Relaxed structures: HfZrGa2

One point defect at a time was put into HfZrGa2: Ga vacancy (next to 2 Ga, 5 Hf and 2 Zr); Ga vacancy (next to 2 Ga, 2 Hf and 5 Zr); O interstitial. The perfect cell has 32 atoms. Its lattice was held, and the atoms relaxed.

HfZrGa2 (C2), relaxed in r2SCAN:
{"group": "C2", "cell": {"a": 5.446, "b": 5.446, "c": 10.51, "beta": 105.01}, "sites": [["Ga", "4c", 0.1642, 0.7499, 0.8284], ["Ga", "4c", 0.1657, 0.5001, 0.3315], ["Hf", "4c", 0.1976, 0.0001, 0.3953], ["Zr", "4c", 0.1966, 0.25, 0.8931]]}

HfZrGa2 (C2), relaxed in PBEsol:
{"group": "C2", "cell": {"a": 5.405, "b": 5.405, "c": 10.441, "beta": 105.0}, "sites": [["Ga", "4c", 0.1647, 0.75, 0.8294], ["Ga", "4c", 0.1658, 0.5, 0.3314], ["Hf", "4c", 0.1978, 0, 0.3956], ["Zr", "4c", 0.1966, 0.25, 0.8933]]}

HfZrGa2 (C2), relaxed in r2SCAN+rVV10:
{"group": "C2", "cell": {"a": 5.427, "b": 5.427, "c": 10.483, "beta": 105.0}, "sites": [["Ga", "4c", 0.1641, 0.7501, 0.8283], ["Ga", "4c", 0.1657, 0.4999, 0.3314], ["Hf", "4c", 0.1978, 0.9999, 0.3956], ["Zr", "4c", 0.1966, 0.25, 0.8933]]}

A neutral Ga vacancy (next to 2 Ga, 5 Hf and 2 Zr) in HfZrGa2 (C2), 32-atom cell, relaxed in r2SCAN:
31
Lattice="-7.7016 0 0 0 7.7016 0 1.9254 1.9254 -10.1515" pbc="T T T"
Zr -3.852 1.926 -9.065
Zr 0 1.92 -9.085
Zr -3.844 5.774 -9.063
Zr -0.006 5.78 -9.082
Ga -5.783 3.853 -8.412
Ga -1.918 3.858 -8.397
Ga -5.772 7.699 -8.433
Ga -1.928 7.694 -8.416
Ga -3.852 3.855 -6.786
Ga 0.001 3.856 -6.782
Ga -3.853 7.697 -6.793
Ga 0.002 7.698 -6.792
Hf -5.774 1.928 -6.133
Hf -1.927 1.927 -6.099
Hf -5.775 5.774 -6.114
Hf -1.925 5.775 -6.069
Hf -3.833 3.829 -4.012
Hf -0.016 3.823 -4.009
Hf -3.838 7.726 -4.019
Hf -0.01 7.734 -4.021
Ga -5.771 1.927 -3.351
Ga -5.775 5.776 -3.361
Ga -1.927 1.924 -3.347
Ga -1.927 3.865 -1.773
Ga -1.93 7.685 -1.776
Ga -5.778 3.851 -1.72
Ga -5.774 7.701 -1.722
Zr -3.835 1.927 -1.074
Zr -0.016 1.923 -1.088
Zr -3.812 5.773 -1.122
Zr -0.045 5.777 -1.143

A neutral Ga vacancy (next to 2 Ga, 5 Hf and 2 Zr) in HfZrGa2 (C2), 32-atom cell, relaxed in PBEsol:
31
Lattice="-7.6442 0 0 0 7.6442 0 1.911 1.911 -10.0852" pbc="T T T"
Zr -3.821 1.912 -9.005
Zr -0.001 1.906 -9.027
Zr -3.817 5.731 -9.007
Zr -0.004 5.738 -9.028
Ga -5.74 3.824 -8.367
Ga -1.903 3.832 -8.353
Ga -5.729 7.642 -8.386
Ga -1.914 7.634 -8.371
Ga -3.823 3.827 -6.742
Ga 0.001 3.828 -6.738
Ga -3.823 7.638 -6.747
Ga 0.001 7.639 -6.747
Hf -5.731 1.912 -6.093
Hf -1.913 1.912 -6.058
Hf -5.731 5.731 -6.071
Hf -1.911 5.732 -6.012
Hf -3.796 3.813 -3.989
Hf -0.024 3.807 -3.985
Hf -3.8 7.656 -3.994
Hf -0.02 7.663 -3.997
Ga -5.728 1.912 -3.341
Ga -1.913 1.91 -3.325
Ga -5.732 5.734 -3.337
Ga -1.914 3.842 -1.753
Ga -1.915 7.623 -1.754
Ga -5.734 3.819 -1.705
Ga -5.733 7.648 -1.705
Zr -3.809 1.912 -1.067
Zr -0.014 1.91 -1.082
Zr -3.794 5.731 -1.107
Zr -0.034 5.733 -1.129

A neutral Ga vacancy (next to 2 Ga, 2 Hf and 5 Zr) in HfZrGa2 (C2), 32-atom cell, relaxed in r2SCAN:
31
Lattice="-7.7016 0 0 0 7.7016 0 1.9254 1.9254 -10.1515" pbc="T T T"
Zr -3.857 1.95 -9.06
Zr 0.01 1.945 -9.068
Zr -3.861 5.753 -9.058
Zr 0.014 5.757 -9.07
Ga -5.777 3.85 -8.392
Ga -5.775 7.705 -8.406
Ga -1.925 7.702 -8.405
Ga -0.021 3.848 -6.819
Ga -3.833 3.85 -6.813
Ga -3.853 7.7 -6.765
Ga 0.001 7.703 -6.767
Hf -1.928 1.967 -6.167
Hf -1.927 5.73 -6.182
Hf -5.776 1.944 -6.125
Hf -5.777 5.757 -6.136
Hf -3.843 3.842 -4.029
Hf -0.009 3.854 -4.037
Hf -3.855 7.711 -4.005
Hf 0.004 7.698 -4.011
Ga -5.776 1.934 -3.355
Ga -1.926 1.92 -3.372
Ga -5.773 5.768 -3.364
Ga -1.929 5.782 -3.382
Ga -5.773 3.852 -1.736
Ga -1.927 3.853 -1.744
Ga -5.774 7.7 -1.737
Ga -1.927 7.699 -1.745
Zr -3.852 1.926 -1.062
Zr -3.853 5.777 -1.065
Zr 0.003 5.778 -1.079
Zr 0.002 1.925 -1.046

A neutral Ga vacancy (next to 2 Ga, 2 Hf and 5 Zr) in HfZrGa2 (C2), 32-atom cell, relaxed in PBEsol:
31
Lattice="-7.6442 0 0 0 7.6442 0 1.911 1.911 -10.0852" pbc="T T T"
Zr -3.819 1.941 -9.006
Zr 0 1.938 -9.011
Zr -3.823 5.704 -9.004
Zr 0.004 5.707 -9.014
Ga -5.732 7.648 -8.37
Ga -1.91 7.645 -8.358
Ga -5.734 3.821 -8.347
Ga -3.798 3.821 -6.772
Ga -0.027 3.82 -6.776
Ga -3.827 7.643 -6.726
Ga 0.005 7.644 -6.727
Hf -5.733 1.928 -6.085
Hf -1.913 1.94 -6.119
Hf -5.733 5.715 -6.097
Hf -1.912 5.699 -6.135
Hf -3.813 3.815 -4.008
Hf -0.009 3.825 -4.012
Hf 0.004 7.641 -3.985
Hf -3.827 7.652 -3.983
Ga -1.914 5.739 -3.358
Ga -5.731 1.921 -3.334
Ga -1.914 1.906 -3.349
Ga -5.73 5.725 -3.342
Ga -5.73 3.823 -1.715
Ga -1.914 3.823 -1.722
Ga -5.73 7.643 -1.717
Ga -1.914 7.643 -1.722
Zr -3.824 5.735 -1.056
Zr 0.002 5.734 -1.072
Zr -3.824 1.911 -1.038
Zr 0.002 1.91 -1.038

A neutral O interstitial in HfZrGa2 (C2), 32-atom cell, relaxed in r2SCAN:
{"group": "C2", "cell": {"a": 10.892, "b": 10.892, "c": 10.51, "beta": 105.01}, "sites": [["Ga", "4c", 0.0824, 0.3743, 0.3291], ["Ga", "4c", 0.0827, 0.2494, 0.8307], ["Ga", "4c", 0.0829, 0.7491, 0.8327], ["Ga", "4c", 0.0871, 0.8805, 0.3173], ["Ga", "4c", 0.1643, 0.999, 0.1572], ["Ga", "4c", 0.1676, 0.4993, 0.1709], ["Ga", "4c", 0.168, 0.1245, 0.6703], ["Ga", "4c", 0.1777, 0.6172, 0.6838], ["Hf", "4c", 0.0962, 0.4996, 0.8969], ["Hf", "4c", 0.1007, 0.9992, 0.8911], ["Hf", "4c", 0.1504, 0.7461, 0.1027], ["Hf", "4c", 0.1511, 0.2519, 0.1029], ["O", "2b", 0, 0.7493, 0.5], ["Zr", "4c", 0.0964, 0.6269, 0.397], ["Zr", "4c", 0.0988, 0.1233, 0.3929], ["Zr", "4c", 0.1482, 0.8716, 0.6038], ["Zr", "4c", 0.1518, 0.3751, 0.6059]]}

A neutral O interstitial in HfZrGa2 (C2), 32-atom cell, relaxed in PBEsol:
{"group": "C2", "cell": {"a": 10.81, "b": 10.81, "c": 10.441, "beta": 105.0}, "sites": [["Ga", "4c", 0.0827, 0.3743, 0.3299], ["Ga", "4c", 0.0827, 0.2494, 0.8308], ["Ga", "4c", 0.0828, 0.7491, 0.8326], ["Ga", "4c", 0.0872, 0.8803, 0.3189], ["Ga", "4c", 0.1643, 0.9991, 0.1575], ["Ga", "4c", 0.1675, 0.4993, 0.1706], ["Ga", "4c", 0.1679, 0.1245, 0.6695], ["Ga", "4c", 0.1771, 0.6174, 0.6822], ["Hf", "4c", 0.0965, 0.4995, 0.897], ["Hf", "4c", 0.1006, 0.9992, 0.8912], ["Hf", "4c", 0.1504, 0.7464, 0.1025], ["Hf", "4c", 0.151, 0.2519, 0.1026], ["O", "2b", 0, 0.7492, 0.5], ["Zr", "4c", 0.0965, 0.6267, 0.397], ["Zr", "4c", 0.0987, 0.1235, 0.3932], ["Zr", "4c", 0.1483, 0.8717, 0.6037], ["Zr", "4c", 0.1515, 0.3749, 0.6056]]}

A neutral O interstitial in HfZrGa2 (C2), 32-atom cell, relaxed in r2SCAN+rVV10:
{"group": "C2", "cell": {"a": 10.855, "b": 10.855, "c": 10.483, "beta": 105.0}, "sites": [["Ga", "4c", 0.0823, 0.3742, 0.3289], ["Ga", "4c", 0.0827, 0.2494, 0.8307], ["Ga", "4c", 0.0829, 0.7491, 0.8326], ["Ga", "4c", 0.087, 0.8803, 0.3174], ["Ga", "4c", 0.1643, 0.999, 0.1575], ["Ga", "4c", 0.1676, 0.4993, 0.1708], ["Ga", "4c", 0.168, 0.1246, 0.6705], ["Ga", "4c", 0.1775, 0.6173, 0.6837], ["Hf", "4c", 0.0964, 0.4996, 0.897], ["Hf", "4c", 0.1007, 0.9992, 0.8914], ["Hf", "4c", 0.1503, 0.7462, 0.1025], ["Hf", "4c", 0.151, 0.2518, 0.1027], ["O", "2b", 0, 0.7492, 0.5], ["Zr", "4c", 0.0966, 0.6266, 0.397], ["Zr", "4c", 0.0989, 0.1233, 0.3931], ["Zr", "4c", 0.1484, 0.8719, 0.6038], ["Zr", "4c", 0.1517, 0.3751, 0.6057]]}
